Crystal record: PtAgIr3 (R3m)

PtAgIr3 was built from PtAgCu3 (R3m; itself made from Cu by substitution) by replacing Cu by Ir.

Method
The geometry is from PBE (Quantum ESPRESSO, 50 Ry cutoff) under symmetry constraints. Values from the machine-learned potential PET-OMAD-S and LDA (VASP) follow a separate relaxation.

Computing times, on virtual CPUs of a shared server
Method | k-points | One run
PBE (Quantum ESPRESSO) | 15×15×15 | 3.4 min on 16 CPUs
LDA (VASP) | 15×15×15 | not given
r2SCAN+rVV10 (VASP) | 15×15×15 | not given
PET-OMAD-S | n/a | under 1 s on 1 CPU
One run is the wall time to compute the 5-atom cell from scratch, at fixed geometry with those k-points, plus any analysis of its bands, orbitals and charges, which differs between methods.

The density of states is a broadened average over interpolated bands, and can be 20% or more from the value at the Fermi level itself.

Structure
The crystal is trigonal (R3m). Its primitive cell in extended XYZ format, in Å:
5
Lattice="0.3482 -2.3733 -1.3849 0 0 -2.7698 11.2294 2.4559 1.3849" pbc="T T T"
Ir 0.131 0.019 0
Ir 2.37 -0.46 -1.385
Ir 6.717 0.986 0
Ag 9.203 0.542 -1.385
Pt 4.734 -0.922 -2.77

Properties
Method | Formation energy (eV/atom) | Volume per atom (Å³) | Bulk modulus (GPa) | Density of states at E_F (states/eV per atom)
PBE | 0.175 | 15.24 | n/a | 1.21
PET-OMAD-S | 0.153 | 14.67 | 270 | n/a
LDA | 0.164 | 14.51 | n/a | 1.13

It has no band gap in PBE, and the states at the Fermi level are mainly Ir d and Pt d.

Stability
At 0 K, PET-OMAD-S finds no imaginary vibration in a supercell of 80 atoms. In PBE it is unstable against its elements.